Crystal record: InGaAl2Se6 (P-3m1)

This crystal was built from InGaAl2O6 (P-3m1; itself made from ScInO3 by substitution) by replacing O by Se.

How was it computed?
The geometry is from PBEsol (VASP, 520 eV cutoff) under symmetry constraints. Values from SCAN (VASP) follow a separate relaxation.

Computing times, on virtual CPUs of a shared server
Method | k-points | One run
PBEsol (VASP) | 9×9×2 | 3.8 min on 1 CPU
SCAN (VASP) | 9×9×2 | 7.5 min on 12 CPUs
One run is the wall time to compute the 10-atom cell from scratch, at fixed geometry with those k-points, plus any analysis of its bands, orbitals and charges, which differs between methods.

The cell's proportions changed by 28% as it relaxed. The density of states is a broadened average over interpolated bands, and can be 20% or more from the value at the Fermi level itself.

Where are the atoms?
The crystal is trigonal (P-3m1). Its primitive cell in extended XYZ format, in Å:
10
Lattice="1.9222 -3.3294 0 1.9222 3.3294 0 0 0 18.3532" pbc="T T T"
Se 0 0 13.967
Se 0 0 4.386
Se 1.922 1.11 1.593
Se 1.922 1.11 7.782
Se 1.922 -1.11 16.761
Se 1.922 -1.11 10.571
Al 1.922 1.11 5.397
Al 1.922 -1.11 12.956
Ga 0 0 9.177
In 0 0 0

What does the calculation predict?
Property | PBEsol | SCAN
Formation energy (eV/atom) | −0.532 | n/a
Volume per atom (Å³) | 23.49 | 24.16
Density of states at E_F (states/eV per atom) | 0.35 | 0.37

It has no band gap in PBEsol, and the states at the Fermi level are mainly Se p. The machine-learned potential MACE-MPA-0 has no result, as it relaxes the crystal to another structure.

What is known of its stability?
At 0 K, local-orbital PBEsol in the program CP2K finds no imaginary vibration at the zone centre.